Computed properties of AgGaPF (Cc)

This crystal was built from AgGaPCl (Cc; itself made from AgInSe2 by substitution) by replacing Cl by F.

Structure relaxed by PBE in the program Quantum ESPRESSO. Also run on that structure: the hybrid HSE06@PBE (GPAW) and r2SCAN (VASP). Relaxed separately: the machine-learned potential SevenNet-0.

Computing times, on virtual CPUs of a shared server
Method | k-points | One run
PBE (Quantum ESPRESSO) | 5×5×5 | 3.4 min on 8 CPUs
r2SCAN (VASP) | 5×5×5 | not given
HSE06@PBE (GPAW) | 3×3×3 | not given
SevenNet-0 | n/a | under 1 s on 1 CPU
One run is the wall time to compute the 8-atom cell from scratch, at fixed geometry with those k-points, plus any analysis of its bands, orbitals and charges, which differs between methods.

The HSE06@PBE k-mesh misses a band edge, which was reached by a step of 0.08 eV along the PBE bands. The formation energy's elemental references include orthorhombic P.

data_AgGaPF
_symmetry_space_group_name_H-M 'Cc'
_symmetry_Int_Tables_number 9
_cell_length_a 9.924
_cell_length_b 9.26
_cell_length_c 6.531
_cell_angle_alpha 90
_cell_angle_beta 120.79
_cell_angle_gamma 90
loop_
_atom_site_label
_atom_site_fract_x
_atom_site_fract_y
_atom_site_fract_z
P1 0.4605 0.1455 0.2255
F1 0.0914 0.2944 0.3382
Ga1 0.4981 0.0687 0.9244
Ag1 0.2001 0.2394 0.0119

Ga has 1 F at 1.82 and 2 P at 2.29 Å.

At 0 K, SevenNet-0 finds almost no stiffness against one strain.

Property | Method and value
Band gap (eV) | PBE gives 2.42, HSE06@PBE gives 3.45, r2SCAN gives 2.77
Formation energy (eV/atom) | PBE gives −0.770, SevenNet-0 gives −0.739
Volume per atom (Å³) | PBE gives 32.23, SevenNet-0 gives 31.52
Harmonic-mean electron mass (m_e) | PBE gives 0.463

In PBE the gap is indirect. Local-orbital PBEsol in the program GPAW disagrees on the harmonic-mean electron mass, giving 0.930 m_e.